Relaxed structures: W3VS7Se

Biaxial strain was applied to W3VS7Se in the (0001) plane. Positive strain is tensile. The atoms and the rest of the lattice relaxed, so that the only stress is the imposed one.

W3VS7Se (P3m1), -2.4% biaxial strain in the (0001) plane, spin-polarized, relaxed in PBE+D3(BJ) (VASP):
{"group": "P3m1", "cell": {"a": 3.091, "c": 24.261}, "sites": [["S", "1b", "1/3", "2/3", 0.3112], ["S", "1b", "1/3", "2/3", 0.4428], ["S", "1b", "1/3", "2/3", 0.9422], ["S", "1c", "2/3", "1/3", 0.0603], ["S", "1c", "2/3", "1/3", 0.1919], ["S", "1c", "2/3", "1/3", 0.5612], ["S", "1c", "2/3", "1/3", 0.6842], ["Se", "1b", "1/3", "2/3", 0.8038], ["V", "1b", "1/3", "2/3", 0.6227], ["W", "1b", "1/3", "2/3", 0.126], ["W", "1c", "2/3", "1/3", 0.377], ["W", "1c", "2/3", "1/3", 0.8769]]}

W3VS7Se (P3m1), -1.2% biaxial strain in the (0001) plane, spin-polarized, relaxed in PBE+D3(BJ) (VASP):
{"group": "P3m1", "cell": {"a": 3.129, "c": 24.17}, "sites": [["S", "1b", "1/3", "2/3", 0.3115], ["S", "1b", "1/3", "2/3", 0.4424], ["S", "1b", "1/3", "2/3", 0.9418], ["S", "1c", "2/3", "1/3", 0.0605], ["S", "1c", "2/3", "1/3", 0.1915], ["S", "1c", "2/3", "1/3", 0.5614], ["S", "1c", "2/3", "1/3", 0.6841], ["Se", "1b", "1/3", "2/3", 0.8042], ["V", "1b", "1/3", "2/3", 0.6227], ["W", "1b", "1/3", "2/3", 0.126], ["W", "1c", "2/3", "1/3", 0.3769], ["W", "1c", "2/3", "1/3", 0.8769]]}

W3VS7Se (P3m1), +1.2% biaxial strain in the (0001) plane, spin-polarized, relaxed in PBE+D3(BJ) (VASP):
{"group": "P3m1", "cell": {"a": 3.205, "c": 23.983}, "sites": [["S", "1b", "1/3", "2/3", 0.3122], ["S", "1b", "1/3", "2/3", 0.4419], ["S", "1b", "1/3", "2/3", 0.941], ["S", "1c", "2/3", "1/3", 0.0611], ["S", "1c", "2/3", "1/3", 0.1908], ["S", "1c", "2/3", "1/3", 0.5619], ["S", "1c", "2/3", "1/3", 0.6838], ["Se", "1b", "1/3", "2/3", 0.8048], ["V", "1b", "1/3", "2/3", 0.6228], ["W", "1b", "1/3", "2/3", 0.126], ["W", "1c", "2/3", "1/3", 0.377], ["W", "1c", "2/3", "1/3", 0.8768]]}

W3VS7Se (P3m1), +2.4% biaxial strain in the (0001) plane, spin-polarized, relaxed in PBE+D3(BJ) (VASP):
{"group": "P3m1", "cell": {"a": 3.243, "c": 23.894}, "sites": [["S", "1b", "1/3", "2/3", 0.3126], ["S", "1b", "1/3", "2/3", 0.4417], ["S", "1b", "1/3", "2/3", 0.9405], ["S", "1c", "2/3", "1/3", 0.0614], ["S", "1c", "2/3", "1/3", 0.1905], ["S", "1c", "2/3", "1/3", 0.5621], ["S", "1c", "2/3", "1/3", 0.6837], ["Se", "1b", "1/3", "2/3", 0.805], ["V", "1b", "1/3", "2/3", 0.6228], ["W", "1b", "1/3", "2/3", 0.1259], ["W", "1c", "2/3", "1/3", 0.3771], ["W", "1c", "2/3", "1/3", 0.8767]]}

W3VS7Se (P3m1), +2.4% biaxial strain in the (0001) plane, other dimensions held, spin-polarized, relaxed in PBE+D3(BJ) (VASP):
{"group": "P3m1", "cell": {"a": 3.243, "c": 24.073}, "sites": [["S", "1b", "1/3", "2/3", 0.3129], ["S", "1b", "1/3", "2/3", 0.4412], ["S", "1b", "1/3", "2/3", 0.9401], ["S", "1c", "2/3", "1/3", 0.0618], ["S", "1c", "2/3", "1/3", 0.19], ["S", "1c", "2/3", "1/3", 0.5625], ["S", "1c", "2/3", "1/3", 0.6834], ["Se", "1b", "1/3", "2/3", 0.8055], ["V", "1b", "1/3", "2/3", 0.6229], ["W", "1b", "1/3", "2/3", 0.1259], ["W", "1c", "2/3", "1/3", 0.3771], ["W", "1c", "2/3", "1/3", 0.8767]]}
